Crystal record: YAlO3 (P63cm)

This crystal was modelled from YInO3 (P63cm) by replacing In by Al.

We optimised the atoms and lattice with plane-wave r2SCAN in our DFT code, keeping the symmetry. We then ran the hybrid HSE06 (our DFT code) on the result. For comparison we relaxed it with PBEsol (our DFT code).

Computing times, on virtual CPUs of a shared Intel Xeon server
Method | k-points | One run
r2SCAN (our DFT code) | 4×4×2 | 98 s on 2 CPUs
PBEsol (our DFT code) | 4×4×2 | 96 s on 1 CPU
r2SCAN+D3(BJ)-ATM (our DFT code) | 4×4×2 | 81 s on 1 CPU
HSE06 (our DFT code) | 2×2×1 | 86 s on 1 CPU
DD-r2SCANH (VASP) | 2×2×1 | not given
One run is the wall time to compute the 30-atom cell from scratch, at fixed geometry with those k-points, plus any analysis of its bands, orbitals and charges, which differs between methods. One run of DD-r2SCANH (VASP) leaves out the run for its permittivity.

Property | Method and value
Band gap (eV) | r2SCAN gives 4.70, HSE06 gives 5.69, PBEsol gives 3.97
Formation energy (eV/atom) | r2SCAN gives −3.550, PBEsol gives −3.335
Volume per atom (Å³) | r2SCAN gives 11.67, PBEsol gives 11.58
Mean static permittivity | r2SCAN gives 11.5, PBEsol gives 11.9
Bulk modulus (GPa) | PBEsol gives 177
Harmonic-mean electron mass (m_e) | r2SCAN gives 0.422, PBEsol gives 0.408

In r2SCAN the gap is direct; the valence edge is mainly O p; the conduction edge is mainly Al s and O s. The hybrid DD-r2SCANH in the program VASP disagrees on the band gap, giving 7.13 eV.

A sample of this composition has been made, with a cell that fits Pnma (quoted by Hernández-Rodríguez et al., 2017).

At 0 K, r2SCAN finds no imaginary vibration at the zone centre.

Hexagonal, P63cm (No. 185), with a = 5.934 Å, c = 11.476 Å
O 2a (0, 0, 0.2829), 4b (1/3, 2/3, 0.2499), 6c (0, 0.3071, 0.1069), 6c (0, 0.3587, 0.4209)
Y 2a (0, 0, 0.4890), 4b (1/3, 2/3, 0.0307)
Al 6c (0, 0.3346, 0.2641)

Y has 7 O at 2.24 to 2.52 Å; Al has 5 O at 1.81 to 2.00 Å.